Relaxed structures: MgCdTe2

In MgCdTe2, every Mg atom was replaced by Zn or Sn. Each began in the structure of MgCdTe2, and the atoms and the lattice relaxed within its symmetry.

MgCdTe2 (P-4m2), relaxed in PBEsol+D3(BJ) (GPAW):
{"group": "P-4m2", "cell": {"a": 4.518, "c": 6.336}, "sites": [["Cd", "1c", 0.5, 0.5, 0.5], ["Mg", "1a", 0, 0, 0], ["Te", "2g", 0, 0.5, 0.7536]]}

MgCdTe2 (P-4m2), relaxed in r2SCAN+D4 (VASP):
{"group": "P-4m2", "cell": {"a": 4.595, "c": 6.456}, "sites": [["Cd", "1c", 0.5, 0.5, 0.5], ["Mg", "1a", 0, 0, 0], ["Te", "2g", 0, 0.5, 0.7565]]}

ZnCdTe2 (P-4m2), relaxed in PBEsol (VASP):
{"group": "P-4m2", "cell": {"a": 4.429, "c": 6.315}, "sites": [["Cd", "1c", 0.5, 0.5, 0.5], ["Te", "2g", 0, 0.5, 0.7701], ["Zn", "1a", 0, 0, 0]]}

ZnCdTe2 (P-4m2), relaxed in PBEsol+D3(BJ) (GPAW):
{"group": "P-4m2", "cell": {"a": 4.361, "c": 6.225}, "sites": [["Cd", "1c", 0.5, 0.5, 0.5], ["Te", "2g", 0, 0.5, 0.7699], ["Zn", "1a", 0, 0, 0]]}

ZnCdTe2 (P-4m2), relaxed in r2SCAN+D4 (VASP):
{"group": "P-4m2", "cell": {"a": 4.448, "c": 6.356}, "sites": [["Cd", "1c", 0.5, 0.5, 0.5], ["Te", "2g", 0, 0.5, 0.7706], ["Zn", "1a", 0, 0, 0]]}

SnCdTe2 (P-4m2), unstable to distortion according to a learned potential, relaxed in PBEsol (VASP):
{"group": "P-4m2", "cell": {"a": 4.704, "c": 7.102}, "sites": [["Cd", "1c", 0.5, 0.5, 0.5], ["Sn", "1a", 0, 0, 0], ["Te", "2g", 0, 0.5, 0.7218]]}
